Relaxed structures: InScO3

Films of InScO3 with (001) faces were cut to different thicknesses. Each has the bulk's composition, and bare surfaces. Indices refer to the conventional cell of the ordered crystal (C2/m). The in-plane lattice was held at the bulk's, and all atoms relaxed.

The (001) surface of InScO3 (C2/m), 6.6 Å film, relaxed in PBEsol (VASP):
10
Lattice="3.2122 0 0 -1.6061 5.9779 0 0 0 17.5966" pbc="T T F"
O 1.606 3.425 6.612
O 1.606 0.52 6.66
In 0 1.835 6.901
Sc 0 4.652 7.535
O 0 2.735 8.843
O 1.606 5.124 8.754
Sc 1.606 3.207 10.061
In 0 0.047 10.696
O 1.606 1.361 10.936
O 0 4.435 10.984

The (001) surface of InScO3 (C2/m), 13.1 Å film, relaxed in PBEsol (VASP):
20
Lattice="3.2122 0 0 -1.6061 5.9779 0 0 0 24.1551" pbc="T T F"
O 1.606 3.356 6.611
O 1.606 0.426 6.705
In 0 1.76 6.855
Sc 0 4.56 7.609
O 0 2.633 8.79
O 1.606 4.94 8.878
Sc 1.606 2.971 10
O 1.606 1.139 10.755
In 1.606 5.821 10.864
O 0 4.082 11.115
O 1.606 5.659 13.04
In 0 3.92 13.291
O 1.606 2.624 13.401
Sc 1.606 0.792 14.155
O 0 4.801 15.277
O 0 1.13 15.365
Sc 1.606 5.181 16.546
In 0 2.003 17.301
O 1.606 0.407 17.544
O 1.606 3.337 17.45

The (001) surface of InScO3 (C2/m), 19.7 Å film, relaxed in PBEsol (VASP):
30
Lattice="3.2122 0 0 -1.6061 5.9779 0 0 0 30.7137" pbc="T T F"
O 1.606 3.413 6.599
O 1.606 0.477 6.696
In 0 1.815 6.827
Sc 0 4.614 7.611
O 0 2.672 8.766
O 1.606 4.973 8.888
Sc 1.606 2.99 9.97
O 1.606 1.159 10.728
In 1.606 5.845 10.89
O 0 4.078 11.109
O 1.606 5.637 13.054
In 0 3.843 13.251
O 1.606 2.542 13.442
Sc 1.606 0.718 14.236
O 0 4.691 15.217
O 0 0.953 15.497
Sc 1.606 4.927 16.478
O 1.606 3.102 17.272
In 0 1.802 17.462
O 1.606 0.008 17.66
O 0 1.567 19.604
In 0 5.777 19.823
O 1.606 4.486 19.986
Sc 1.606 2.654 20.743
O 1.606 0.671 21.826
O 0 2.973 21.948
Sc 0 1.031 23.103
In 0 3.829 23.887
O 1.606 5.167 24.017
O 1.606 2.232 24.115
